Crystal record: VMnNi2 (I4/mmm)

VMnNi2 was modelled from MoMnNi2 (I4/mmm) by replacing Mo by V.

Method
We optimised the atoms and lattice with plane-wave r2SCAN in our DFT code, keeping the symmetry. For comparison we relaxed it with the machine-learned potential MACE-MPA-0.

Computing times, on virtual CPUs of a shared Intel Xeon server
Method | k-points | One run
r2SCAN (our DFT code) | 14×14×14 | 3.6 min on 1 CPU
OFR2 (VASP) | 14×14×14 | not given
r2SCAN+rVV10 (our DFT code) | 14×14×14 | 1.7 min on 1 CPU
MACE-MPA-0 | n/a | under 1 s on 1 CPU
PBEsol+DMFT (w2dynamics) | 20×20×20 | not given
One run is the wall time to compute the 4-atom cell from scratch, at fixed geometry with those k-points, plus any analysis of its bands, orbitals and charges, which differs between methods. DMFT's k-points and times are for primitive cells, which can have fewer atoms, and one run covers its bands and all the iterations of its loop.

r2SCAN tends to overstate a metal's moments. The formation energy's elemental references include antiferromagnetic fcc Mn. Bulk VMnNi2 was computed with parallel spins. At its relaxed geometry under PBEsol, one antiparallel start ends within 15 meV per magnetic atom, so the true order is left open. That test may not hold for r2SCAN, which finds much larger moments.

Structure
The crystal is tetragonal (I4/mmm). Its primitive cell in extended XYZ format, in Å:
4
Lattice="-1.7843 1.7843 3.6619 1.7843 -1.7843 3.6619 1.7843 1.7843 -3.6619" pbc="T T T"
Mn 0 0 3.662
Ni 0 1.784 1.831
Ni 1.784 0 1.831
V 0 0 0

Properties
Property | Method and value
Formation energy (eV/atom) | MACE-MPA-0 gives −0.176
Volume per atom (Å³) | MACE-MPA-0 gives 11.40
Bulk modulus (GPa) | MACE-MPA-0 gives 168

The hybrid HSE06 in our DFT code has no result, as its electronic state failed the program's own checks. Dynamical mean-field theory (PBEsol+DMFT in w2dynamics; U = 6 eV and J = 0.76 eV on Mn d; U = 8.5 eV and J = 0.93 eV on Ni d; U = 4.9 eV and J = 0.64 eV on V d) describes the paramagnet at 600 K. Such results depend on U and J. The paramagnet is a bad metal, in which d electrons of Mn scatter too strongly to form quasiparticles, so it has no mass enhancement. It has unscreened d moments of up to 2.1 μB.

Stability
At 0 K, PBEsol in our DFT code finds no imaginary vibration at the zone centre.